Trigonal Y3As2 from first principles

This crystal was derived from Y3N2 (R-3m) by replacing N by As.

How was it computed?
The geometry is from r2SCAN (500 eV cutoff) under symmetry constraints. Values from the hybrid HSE06, PBEsol and the machine-learned potential MACE-MPA-0 follow a separate relaxation.

Computing times, on virtual CPUs of a shared AMD EPYC server
Method | k-points | One run
r2SCAN | 10×10×10 | 65 s on 1 CPU
PBEsol | 10×10×10 | 36 s on 1 CPU
r2SCAN+rVV10 | 10×10×10 | 40 s on 1 CPU
HSE06 | 8×8×8 | 55 s on 8 CPUs
MACE-MPA-0 | n/a | under 1 s on 1 CPU
One run is the wall time to compute the 5-atom cell from scratch, at fixed geometry with those k-points, plus any analysis of its bands, orbitals and charges, which differs between methods.

HSE06 tends to make a metal's bands too wide and its moments too large, so a GGA is often nearer to measurement. The density of states is a broadened average over interpolated bands, and can be 20% or more from the value at the Fermi level itself.

Where are the atoms?
The crystal is trigonal (R-3m). Its primitive cell in fractional coordinates:
a, b, c = 4.061, 4.061, 10.087 Å; α, β, γ = 101.61°, 101.61°, 60°
As 0.3913 0.3913 0.1739
As 0.6087 0.6087 0.8261
Y 0 0 0
Y 0.2215 0.2215 0.6645
Y 0.7785 0.7785 0.3355

What is known of its stability?
At 0 K, PBEsol finds no imaginary vibration at the zone centre.

What does the calculation predict?
Property | Method and value
Formation energy (eV/atom) | r2SCAN gives −1.384, HSE06 gives −1.373, PBEsol gives −1.186, MACE-MPA-0 gives −1.159
Volume per atom (Å³) | r2SCAN gives 28.02, HSE06 gives 27.88, PBEsol gives 26.90, MACE-MPA-0 gives 27.93
Bulk modulus (GPa) | r2SCAN gives 60, HSE06 gives 60, PBEsol gives 59, MACE-MPA-0 gives 58
Density of states at E_F (states/eV per atom) | r2SCAN gives 0.77, HSE06 gives 0.61, PBEsol gives 0.78
Shear modulus (GPa) | r2SCAN gives 24, PBEsol gives 24, MACE-MPA-0 gives 27
Debye temperature from elasticity (K) | r2SCAN gives 244, PBEsol gives 242, MACE-MPA-0 gives 256
Highest phonon at Γ (cm⁻¹) | HSE06 gives 207, PBEsol gives 212, MACE-MPA-0 gives 187

It has no band gap in r2SCAN, and the states at the Fermi level are mainly Y d. It has none in HSE06 either.